NbZrTa2Ge2 (I4mm)

This crystal was built from HfZrTa2Ge2 (I4mm) by replacing Hf by Nb.

Our DFT code relaxed the cell in r2SCAN, with our DFT code's soft PAW datasets, plane waves to 500 eV, Gaussian smearing of 0.1 eV. A copy was also relaxed with the hybrid HSE06 (our DFT code), PBEsol (our DFT code) and the machine-learned potential PET-MAD-S 1.6.

Computing times, on virtual CPUs of a shared AMD EPYC server
Method | k-points | One run
r2SCAN (our DFT code) | 10×10×10 | 1.7 min on 1 CPU
PBEsol (our DFT code) | 10×10×10 | 60 s on 1 CPU
r2SCAN+SOC (our DFT code) | 10×10×10 | 2.2 min on 2 CPUs
r2SCAN-L (VASP) | 10×10×10 | not given
HSE06 (our DFT code) | 8×8×8 | 56 s on 8 CPUs
HSE12s (our DFT code) | 8×8×8 | 69 s on 8 CPUs
PET-MAD-S 1.6 | n/a | under 1 s on 1 CPU
One run is the wall time to compute the 6-atom cell from scratch, at fixed geometry with those k-points, plus any analysis of its bands, orbitals and charges, which differs between methods.

HSE06 tends to make a metal's bands too wide and its moments too large, so a GGA is often nearer to measurement. The density of states is a broadened average over interpolated bands, and can be 20% or more from the value at the Fermi level itself.

The crystal is tetragonal, I4mm (No. 107), with a = 3.841 Å, c = 14.606 Å. Its sites are Ge 2a (0, 0, 0.4602), 2a (0, 0, 0.1874); Zr 2a (0, 0, 0.6467); Nb 2a (0, 0, 0.9966); Ta 4b (0, 1/2, 0.3245).

At 0 K, r2SCAN finds no imaginary vibration at the zone centre, though PET-MAD-S 1.6 finds it unstable, with imaginary vibration in a supercell of 24 atoms (down to 50i cm⁻¹).

Property | r2SCAN | HSE06 | PBEsol | PET-MAD-S 1.6
Formation energy (eV/atom) | −0.558 | −0.613 | −0.544 | −0.557
Volume per atom (Å³) | 17.95 | 17.85 | 17.58 | 17.85
Bulk modulus (GPa) | n/a | n/a | 175 | 149
Density of states at E_F (states/eV per atom) | 0.33 | 0.28 | 0.38 | n/a
Shear modulus (GPa) | n/a | n/a | 69 | 42
Highest phonon at Γ (cm⁻¹) | 257 | n/a | 259 | 260

It has no band gap in r2SCAN, and the states at the Fermi level are mainly Ta d, Nb d and Zr d. It has none in HSE06 or HSE12s either.